Relaxed structures: VO2

The amount of Mn in VO2 was varied, by putting it in place of one V atom in cells of 24 and 12 atoms. In each cell the atoms and the lattice relaxed.

Mn substituting for V in VO2 (Pnma), 12.5% Mn, spin-polarized, relaxed in r2SCAN:
24
Lattice="-0.013 2.8496 -4.8015 -0.013 -2.8496 -4.8015 -9.2345 0 -0.0252" pbc="T T T"
O -4.433 -0.69 -8.243
O -6.756 0.712 -7.8
V -3.386 0.712 -7.675
V -5.935 -0.661 -6.77
O -2.468 -0.719 -6.649
O -4.808 0.712 -6.171
O -0.186 -2.137 -5.814
O -0.192 0.712 -5.806
O -7.071 -0.663 -5.38
O -7.071 2.088 -5.38
V -1.293 -0.693 -5.258
V -1.293 2.117 -5.258
Mn -7.985 -2.137 -4.512
V -8.039 0.712 -4.261
O -2.177 0.712 -4.251
O -2.143 -2.137 -4.238
O -9.016 -0.703 -3.783
O -9.016 2.128 -3.783
O -4.42 -0.735 -3.441
O -6.826 0.712 -2.975
V -3.384 0.712 -2.826
V -5.922 -0.764 -1.969
O -2.455 -0.705 -1.847
O -4.848 0.712 -1.446

Mn substituting for V in VO2 (Pnma), 12.5% Mn, spin-polarized, relaxed in PBEsol:
24
Lattice="-0.0007 2.8232 -4.8043 -0.0007 -2.8232 -4.8043 -9.2356 0 -0.0016" pbc="T T T"
O -4.405 -0.697 -8.229
O -6.732 0.706 -7.842
V -3.376 0.706 -7.614
V -5.925 -0.678 -6.819
O -2.477 -0.709 -6.574
O -4.819 0.706 -6.187
O -0.191 -2.117 -5.813
O -0.198 0.706 -5.806
O -7.065 -0.667 -5.42
O -7.065 2.079 -5.42
V -1.283 -0.697 -5.193
V -1.283 2.108 -5.193
Mn -7.97 -2.117 -4.527
V -8.022 0.706 -4.359
O -2.125 -2.117 -4.167
O -2.129 0.706 -4.165
O -8.988 -0.717 -3.784
O -8.988 2.128 -3.784
O -4.405 -0.714 -3.425
O -6.792 0.706 -3.019
V -3.358 0.706 -2.771
V -5.924 -0.734 -2.015
O -2.476 -0.703 -1.77
O -4.849 0.706 -1.427

Mn substituting for V in VO2 (Pnma), 25% Mn, spin-polarized, relaxed in r2SCAN:
12
Lattice="0 2.8427 0 -0.0458 0 4.78 9.2514 0 -0.0886" pbc="T T T"
Mn 1.235 0.711 0.296
O 7.115 0.711 0.579
O 0.271 2.132 1.024
O 4.841 2.132 1.31
O 2.479 0.711 1.727
V 5.845 0.711 1.945
V 3.254 2.132 2.752
O 6.745 2.132 2.955
O 4.366 0.711 3.323
O 9.027 0.711 3.716
O 2.126 2.132 4.154
V 7.931 2.132 4.369

Mn substituting for V in VO2 (Pnma), 25% Mn, spin-polarized, relaxed in PBEsol:
12
Lattice="0 2.8127 0 -0.0447 0 4.7872 9.2308 0 -0.0869" pbc="T T T"
Mn 1.24 0.703 0.276
O 7.115 0.703 0.621
O 0.275 2.11 1.013
O 4.81 2.11 1.317
O 2.474 0.703 1.708
V 5.84 0.703 1.966
V 3.254 2.11 2.733
O 6.713 2.11 2.997
O 4.36 0.703 3.337
O 9.001 0.703 3.718
O 2.122 2.11 4.128
V 7.912 2.11 4.389
